Relaxed structures: Y3CoTe

Films of Y3CoTe were cut with (010) or (110) faces. Each has the bulk's composition, and bare surfaces. Indices refer to the conventional cell of the ordered crystal (P21/m). The in-plane lattice was held at the bulk's, and all atoms relaxed.

The (010) surface of Y3CoTe (P21/m), 11.6 Å film, relaxed in r2SCAN:
30
Lattice="8.5128 0.0243 0 -2.2555 7.8289 0 0 0 22.6881" pbc="T T F"
Y 0.023 6.022 5.984
Te 1.106 3.052 6.316
Y 4.11 2.13 6.523
Y 4.402 7.31 6.674
Co 1.665 7.377 7.107
Te 5.126 4.74 8.17
Co 5.28 0.71 8.42
Y 7.316 2.547 8.387
Y 1.939 0.498 8.62
Y 2.037 5.264 8.56
Y 4.409 2.45 10.313
Y -1.022 5.383 10.343
Co 1.619 7.435 10.34
Te 1.189 3.009 10.449
Y 4.362 7.387 10.398
Te 5.068 4.844 12.24
Co 4.639 0.419 12.348
Y 1.896 0.466 12.29
Y 7.279 2.47 12.345
Y 1.848 5.403 12.375
Y 4.221 2.589 14.128
Y 4.318 7.355 14.068
Y -1.059 5.306 14.301
Co 0.978 7.143 14.268
Te 1.131 3.113 14.518
Co 4.592 0.476 15.581
Y 1.855 0.543 16.015
Y 2.147 5.723 16.165
Te 5.151 4.801 16.372
Y 6.234 1.831 16.704

The (010) surface of Y3CoTe (P21/m), 11.6 Å film, relaxed in PBEsol:
30
Lattice="8.3488 0.0001 0 -2.2339 7.6756 0 0 0 22.6881" pbc="T T F"
Te 0.996 2.858 6.405
Y -0.467 5.623 6.375
Y 4.004 2.117 6.61
Y 4.141 7.138 6.656
Co 1.439 7.159 7.07
Te 5.091 4.67 8.188
Y 7.112 2.381 8.441
Co 5.007 0.572 8.501
Y 1.975 5.098 8.539
Y 1.853 0.565 8.618
Y 4.255 2.426 10.339
Y -0.948 5.327 10.304
Co 1.533 7.285 10.316
Y 4.256 7.154 10.386
Te 1.068 2.94 10.472
Te 5.047 4.735 12.216
Y 1.859 0.522 12.302
Y 1.86 5.249 12.349
Co 4.582 0.391 12.372
Y 7.063 2.349 12.384
Y 4.14 2.578 14.149
Y 4.262 7.111 14.071
Y -0.997 5.295 14.247
Co 1.108 7.104 14.187
Te 1.024 3.006 14.5
Co 4.676 0.517 15.618
Y 1.973 0.538 16.032
Y 2.111 5.558 16.078
Y 6.581 2.053 16.313
Te 5.119 4.818 16.283

The (110) surface of Y3CoTe (P21/m), 10.4 Å film, relaxed in r2SCAN:
30
Lattice="8.5128 0.0217 0 -2.2555 8.7469 0 0 0 22.9433" pbc="T T F"
Y 4.298 1.254 6.544
Te 1.225 1.97 6.567
Co 2.467 7.852 7.534
Y -0.315 7.745 7.583
Y -0.63 4.284 7.677
Y 7.296 0.704 8.164
Co 1.335 6.098 8.737
Y 4.295 6.08 8.822
Te 5.111 3.008 8.942
Y 1.931 3.367 9.522
Y 2.132 8.68 9.972
Te 1.177 0.399 10.244
Y -0.347 6.009 10.785
Co 2.451 6.015 10.818
Y 7.447 2.592 11.144
Y 5.049 7.834 11.799
Co 1.533 4.389 12.125
Y 4.331 4.396 12.158
Te 5.062 1.259 12.7
Y 1.852 1.724 12.972
Y 2.053 7.037 13.422
Te -1.128 7.397 14.001
Y -0.312 4.325 14.121
Co 2.648 4.306 14.206
Y 7.455 0.975 14.779
Y 4.613 6.12 15.266
Co 1.517 2.553 15.409
Y 4.298 2.66 15.36
Y 1.941 0.404 16.4
Te 2.758 8.434 16.376
